Crystal record: ZrTiAu (I4mm)

ZrTiAu was built from ZrTiPd (I4mm) by replacing Pd by Au.

r2SCAN: meta-GGA DFT (our DFT code), gave the structure
PBEsol: plane-wave DFT (our DFT code), relaxed for itself

Computing times, on virtual CPUs of a shared AMD EPYC server
Method | k-points | One run
r2SCAN (our DFT code) | 12×12×12 | 53 s on 1 CPU
PBEsol (our DFT code) | 12×12×12 | 32 s on 1 CPU
TASK (VASP) | 12×12×12 | not given
MS2 (GPAW) | 12×12×12 | not given
HSE06 (our DFT code) | 10×10×10 | 38 s on 6 CPUs
HISS+SOC (our DFT code) | 10×10×10 | 1.7 min on 16 CPUs
PBEsol+DMFT (w2dynamics) | 16×16×16 | not given
One run is the wall time to compute the 3-atom cell from scratch, at fixed geometry with those k-points, plus any analysis of its bands, orbitals and charges, which differs between methods. DMFT's k-points and times are for primitive cells, which can have fewer atoms, and one run covers its bands and all the iterations of its loop.

The plasma energy is the unscreened one, from the bands' slopes on the Fermi surface, which was sampled on a fine grid of its own, and not on the k-mesh. It is not the plasmon's energy, which is shifted by transitions between bands. Among metals that have been measured, Drude fits to optical data mostly come within 10% of such values for simple and noble metals. They are up to about 40% lower for transition metals and their compounds, and lower still for strongly correlated ones. The mean over directions is a root mean square. Spin-orbit coupling can matter with Au: in tests on metals with 5d elements, it lowered the plasma energy by 5% typically and 17% at most. The resistivity is only the part that phonons cause in a perfect, ordered crystal, by the Boltzmann equation with harmonic phonons and no thermal expansion. In tests, half of 74 compounds measured 1.1 to 2 times r2SCAN's value, or 1.2 to 2.1 times PBEsol's, in part from their defects. A quarter measured more, carbides often several times as much, and a few about a third less than was computed. Spin-orbit coupling is left out, and can matter with Au: in tests with Ta, W, Re, Ir and Pt, leaving it out put the resistivity 4 to 36% low. The mean over directions is the inverse of the mean conductivity, and is near a polycrystal's value.

Property | r2SCAN | PBEsol
Formation energy (eV/atom) | −0.419 | −0.403
Volume per atom (Å³) | 19.02 | 18.50
Resistivity from phonons at 300 K (mean over directions), in μΩ cm | 27.1 | 25.8
Drude plasma energy (mean over directions), in eV | 3.31 | 3.40

It has no band gap in r2SCAN, and the states at the Fermi level are mainly Ti d and Zr d. It has none in HSE06 or HISS+SOC either. Dynamical mean-field theory (PBEsol+DMFT in w2dynamics; U = 3.7 eV and J = 0.57 eV on Ti d) describes the paramagnet at 600 K. Such results depend on U and J. The paramagnet is a Fermi liquid. It has a mass enhancement of 1.1 and no large unscreened d moment.

At 0 K, r2SCAN finds no imaginary vibration in a supercell of 192 atoms.

The crystal is tetragonal (I4mm). Its primitive cell in POSCAR format:
ZrTiAu
1.0
0 -3.1673 0
-3.1673 0 0
1.5837 -1.5837 -5.6881
Ti Zr Au
1 1 1
Direct
0.3219 0.6781 0.3561
0.996 0.004 0.0081
0.6815 0.3185 0.637